Relaxed structures: Ba3ZrTi2O9

One point defect at a time was put into Ba3ZrTi2O9: Zr-on-Ti antisite; Ba vacancy (site 1 of 2). The perfect cell has 30 atoms. Its lattice was held, and the atoms relaxed.

A neutral Zr-on-Ti antisite in Ba3ZrTi2O9 (Amm2), 30-atom cell, relaxed in r2SCAN (VASP) (doubtful: the result may have an error that comes from the set-up or the analysis):
30
Lattice="0 5.8339 0 0 0 -5.871 -12.0625 0 0" pbc="T T T"
Ti -1.964 2.917 -5.854
Ba -12.025 0 -5.841
Ba -8.135 0 -5.84
Ti -10.09 2.917 -5.715
O -10.072 1.519 -4.496
O -1.967 1.509 -4.487
O -10.072 4.315 -4.496
O -1.967 4.325 -4.487
O -6.055 1.462 -4.434
O -6.055 4.372 -4.434
O -11.962 0 -3.046
O -8.164 0 -3.03
Zr -6.074 0 -2.957
O -4 0 -2.996
Zr -1.957 0 -2.926
Ba -12.023 2.917 -2.899
Ba -8.136 2.917 -2.912
Ba -3.968 2.917 -2.948
Ti -10.064 0 -2.77
O -10.076 1.404 -1.554
O -10.076 4.43 -1.554
O -6.049 1.458 -1.497
O -1.965 1.49 -1.467
O -1.965 4.344 -1.467
O -6.049 4.376 -1.497
O -12.042 2.917 -0.07
O -8.158 2.917 -0.085
Ba -3.966 0 -0.015
Zr -6.046 2.917 -0.021
O -3.922 2.917 -0.042

A neutral Zr-on-Ti antisite in Ba3ZrTi2O9 (Amm2), 30-atom cell, relaxed in PBEsol (VASP) (doubtful: the result may have an error that comes from the set-up or the analysis):
30
Lattice="0 5.7925 0 0 0 -5.8287 -11.99 0 0" pbc="T T T"
Ba -11.951 0 -5.795
Ba -8.088 0 -5.794
Ti -1.949 2.896 -5.81
Ti -10.029 2.896 -5.676
O -10.01 1.502 -4.457
O -1.953 1.497 -4.453
O -10.01 4.29 -4.457
O -1.953 4.295 -4.453
O -6.023 1.451 -4.402
O -6.023 4.342 -4.402
O -11.889 0 -3.038
O -8.116 0 -3.016
O -3.977 0 -2.988
Zr -6.04 0 -2.934
Zr -1.945 0 -2.905
Ba -11.949 2.896 -2.874
Ba -8.089 2.896 -2.889
Ba -3.943 2.896 -2.924
Ti -10.004 0 -2.752
O -10.018 1.4 -1.536
O -6.009 1.448 -1.487
O -1.954 1.482 -1.454
O -6.009 4.344 -1.487
O -1.954 4.311 -1.454
O -10.018 4.392 -1.536
O -11.969 2.896 -0.075
O -8.11 2.896 -0.096
Ba -3.941 0 -0.012
Zr -6.008 2.896 -0.02
O -3.899 2.896 -0.042

A neutral Ba vacancy (site 1 of 2) in Ba3ZrTi2O9 (Amm2), 30-atom cell, spin-polarized, relaxed in r2SCAN (VASP):
29
Lattice="0 5.8339 0 0 0 -5.871 -12.0625 0 0" pbc="T T T"
Ba -8.069 0 -5.859
Ba -0.072 0 -5.816
Ti -2.004 2.917 -5.752
Ti -10.071 2.917 -5.732
O -10.108 1.512 -4.504
O -1.925 1.559 -4.473
O -10.108 4.322 -4.504
O -1.925 4.275 -4.473
O -6.131 1.5 -4.399
O -6.131 4.334 -4.399
O -8.189 0 -3.007
Zr -5.928 0 -2.971
O -3.875 0 -3.013
O -0.004 0 -3.04
Ba -12.033 2.917 -2.899
Ba -8.11 2.917 -2.924
Ba -3.895 2.917 -2.929
Ti -10.077 0 -2.789
Ti -2.002 0 -2.74
O -10.114 1.404 -1.561
O -1.908 1.438 -1.586
O -10.114 4.43 -1.561
O -1.908 4.396 -1.586
O -6.121 1.492 -1.539
O -6.121 4.342 -1.539
O -8.184 2.917 -0.079
O -3.882 2.917 -0.072
O 0 2.917 -0.086
Zr -5.94 2.917 -0.027

A neutral Ba vacancy (site 1 of 2) in Ba3ZrTi2O9 (Amm2), 30-atom cell, spin-polarized, relaxed in PBEsol (VASP):
29
Lattice="0 5.7925 0 0 0 -5.8287 -11.99 0 0" pbc="T T T"
Ba -8.024 0 -5.817
Ba -0.073 0 -5.776
Ti -10.014 2.896 -5.698
Ti -1.982 2.896 -5.689
O -10.049 1.493 -4.467
O -10.049 4.3 -4.467
O -6.115 1.489 -4.368
O -1.902 1.54 -4.425
O -6.115 4.304 -4.368
O -1.902 4.253 -4.425
O -11.986 0 -3.021
O -8.136 0 -2.992
O -3.853 0 -2.993
Zr -5.898 0 -2.95
Ba -11.961 2.896 -2.88
Ba -8.059 2.896 -2.904
Ba -3.858 2.896 -2.895
Ti -10.017 0 -2.776
Ti -1.983 0 -2.743
O -1.89 1.429 -1.575
O -1.89 4.363 -1.575
O -10.05 1.4 -1.545
O -6.106 1.481 -1.528
O -6.106 4.311 -1.528
O -10.05 4.392 -1.545
O -11.986 2.896 -0.098
O -8.134 2.896 -0.081
O -3.856 2.896 -0.086
Zr -5.896 2.896 -0.027
